Relaxed structures: RuNiSi2

The amount of Al in RuNiSi2 was varied, by putting it in place of one Si atom (site 2 of 2) in cells of 32, 16 and 8 atoms. In each cell the atoms and the lattice relaxed.

Al substituting for Si (site 2 of 2) in RuNiSi2 (Pmn21), 6.25% Al, relaxed in r2SCAN (VASP):
32
Lattice="-6.0581 5.4565 -0.003 6.0581 5.4565 -0.003 0 -5.4531 -6.1977" pbc="T T T"
Al 0 -3.046 -5.851
Si 0 2.393 -5.851
Si -3.056 2.387 -5.84
Si 3.056 2.387 -5.84
Ni -1.537 4.071 -4.96
Ni 1.537 4.071 -4.96
Ni -1.571 -1.353 -4.948
Ni 1.571 -1.353 -4.948
Ru -4.511 1.31 -4.289
Ru -1.515 1.341 -4.332
Ru 1.515 1.341 -4.332
Ru 4.511 1.31 -4.289
Si 0 -0.39 -3.515
Si -3.031 5.09 -3.454
Si 0 5.09 -3.504
Si 3.031 5.09 -3.454
Si -4.538 3.067 -2.751
Si 4.538 3.067 -2.751
Si -1.5 3.062 -2.741
Si 1.5 3.062 -2.741
Ni 0 1.354 -1.903
Ni 0 6.854 -1.865
Ni -3.006 1.382 -1.845
Ni 3.006 1.382 -1.845
Ru 0 4.171 -1.274
Ru -3.025 4.121 -1.219
Ru 3.025 4.121 -1.219
Ru 0 9.57 -1.238
Si -4.557 5.82 -0.368
Si -1.519 5.842 -0.385
Si 1.519 5.842 -0.385
Si 4.557 5.82 -0.368

Al substituting for Si (site 2 of 2) in RuNiSi2 (Pmn21), 12.5% Al, relaxed in r2SCAN (VASP):
16
Lattice="6.0574 0 0 3.0287 -5.4876 0.0053 -3.0287 0.006 -6.1966" pbc="T T T"
Si 3.029 -3.09 -5.833
Al 0 -3.048 -5.838
Ni -1.601 -1.373 -4.947
Ni 1.601 -1.373 -4.947
Ru 1.539 -4.169 -4.288
Ru 4.518 -4.169 -4.288
Si 0 -0.417 -3.514
Si 3.029 -0.328 -3.45
Si 1.528 -2.414 -2.738
Si 4.529 -2.414 -2.738
Ni 3.029 -4.123 -1.888
Ni 6.057 -4.074 -1.844
Ru 3.029 -1.284 -1.259
Ru 6.057 -1.353 -1.231
Si 4.521 -5.113 -0.364
Si 7.594 -5.113 -0.364

Al substituting for Si (site 2 of 2) in RuNiSi2 (Pmn21), 25% Al, relaxed in r2SCAN (VASP):
8
Lattice="3.0217 0 0 0 5.5532 -0.0038 0 -0.0044 6.2021" pbc="T T T"
Al 0 2.448 0.354
Ni 1.511 4.172 1.254
Ru 1.511 1.299 1.941
Si 0 5.165 2.704
Si 1.511 3.102 3.455
Ni 0 1.406 4.305
Ru 0 4.243 4.927
Si 1.511 0.362 5.855
